Crystal record: Sc2AlGa3N6 (Cm)

Sc2AlGa3N6 was built from Sc2InGa3N6 (Cm; itself made from ScN by substitution) by replacing In by Al.

Method
The geometry is from PBE (420 eV cutoff) under symmetry constraints. Single-point runs followed with the hybrid PBE0+D3(BJ). Values from the machine-learned potential MACE-MPA-0 follow a separate relaxation.

Computing times, on virtual CPUs of a shared Intel Xeon (Granite Rapids) server
Method | k-points | One run
PBE | 6×6×4 | 84 s on 1 CPU
PBE0+D3(BJ) | 4×4×2 | 4.9 min on 1 CPU
MACE-MPA-0 | n/a | under 1 s on 1 CPU
One run is the wall time to compute the 12-atom cell from scratch, at fixed geometry with those k-points, plus any analysis of its bands, orbitals and charges, which differs between methods.

A machine-learned potential finds that this structure, once disturbed, distorts and gains at least 176 meV per atom. The PBE0+D3(BJ) k-mesh misses a band edge, which was reached by a step of 0.10 eV along the PBE bands.

Structure
The crystal is monoclinic (Cm). Its primitive cell in extended XYZ format, in Å:
12
Lattice="4.7115 -2.1726 0.3358 4.7115 2.1726 0.3358 -1.482 0 6.1704" pbc="T T T"
N 7.777 0 1.616
N 1.188 0 2.403
N 3.975 0 3.611
N 7.042 0 4.798
N 0.375 0 5.491
N 4.712 0 0.514
Sc 5.713 0 2.418
Sc 4.977 0 5.512
Ga 2.805 0 1.073
Ga 8.581 0 3.491
Ga 2.067 0 4.2
Al 7.856 0 6.595

Stability
At 0 K, PBE finds it unstable, with imaginary vibration at the zone centre (down to 88i cm⁻¹).

Properties
Method | Band gap (eV) | Formation energy (eV/atom) | Volume per atom (Å³) | Bulk modulus (GPa)
PBE | 1.93 | −0.746 | 10.71 | n/a
PBE0+D3(BJ) | 3.80 | n/a | n/a | n/a
MACE-MPA-0 | n/a | −0.842 | 10.79 | 164

In PBE the gap is direct; the valence edge is mainly N p; the conduction edge is mainly N s and Ga s. r2SCAN in a DFT program has no result, as it relaxes the crystal to another structure.